Relaxed structures: TiPtSi2

In TiPtSi2, every Ti atom was replaced by Zr or Hf. Each began in the structure of TiPtSi2, and the atoms and the lattice relaxed within its symmetry.

TiPtSi2 (Pmma), unstable to distortion according to a learned potential, relaxed in r2SCAN (VASP):
{"group": "Pmma", "cell": {"a": 7.21, "b": 3.49, "c": 4.718}, "sites": [["Pt", "2a", 0, 0, 0], ["Si", "2e", 0.25, 0, 0.6396], ["Si", "2f", 0.25, 0.5, 0.1018], ["Ti", "2d", 0, 0.5, 0.5]]}

TiPtSi2 (Pmma), unstable to distortion according to a learned potential, relaxed in PBE (VASP):
{"group": "Pmma", "cell": {"a": 7.251, "b": 3.512, "c": 4.705}, "sites": [["Pt", "2a", 0, 0, 0], ["Si", "2e", 0.25, 0, 0.6299], ["Si", "2f", 0.25, 0.5, 0.0996], ["Ti", "2d", 0, 0.5, 0.5]]}

ZrPtSi2 (Pmma), unstable to distortion according to a learned potential, relaxed in r2SCAN (VASP):
{"group": "Pmma", "cell": {"a": 7.317, "b": 3.66, "c": 4.958}, "sites": [["Pt", "2a", 0, 0, 0], ["Si", "2e", 0.25, 0, 0.6769], ["Si", "2f", 0.25, 0.5, 0.0655], ["Zr", "2d", 0, 0.5, 0.5]]}

ZrPtSi2 (Pmma), unstable to distortion according to a learned potential, relaxed in PBE (VASP):
{"group": "Pmma", "cell": {"a": 7.38, "b": 3.686, "c": 4.9}, "sites": [["Pt", "2a", 0, 0, 0], ["Si", "2e", 0.25, 0, 0.6647], ["Si", "2f", 0.25, 0.5, 0.0629], ["Zr", "2d", 0, 0.5, 0.5]]}

HfPtSi2 (Pmma), unstable to distortion according to a learned potential, relaxed in PBE (VASP):
{"group": "Pmma", "cell": {"a": 7.399, "b": 3.651, "c": 4.843}, "sites": [["Hf", "2d", 0, 0.5, 0.5], ["Pt", "2a", 0, 0, 0], ["Si", "2e", 0.25, 0, 0.6591], ["Si", "2f", 0.25, 0.5, 0.0693]]}

ZrPtSi2 (Pmma), held on the lattice of TiPtSi2, relaxed in r2SCAN (VASP):
{"group": "Pmma", "cell": {"a": 7.209, "b": 3.491, "c": 4.719}, "sites": [["Pt", "2a", 0, 0, 0], ["Si", "2e", 0.25, 0, 0.6542], ["Si", "2f", 0.25, 0.5, 0.0566], ["Zr", "2d", 0, 0.5, 0.5]]}

ZrPtSi2 (Pmma), held on the lattice of TiPtSi2, relaxed in PBE (VASP):
{"group": "Pmma", "cell": {"a": 7.248, "b": 3.513, "c": 4.707}, "sites": [["Pt", "2a", 0, 0, 0], ["Si", "2e", 0.25, 0, 0.6443], ["Si", "2f", 0.25, 0.5, 0.0575], ["Zr", "2d", 0, 0.5, 0.5]]}
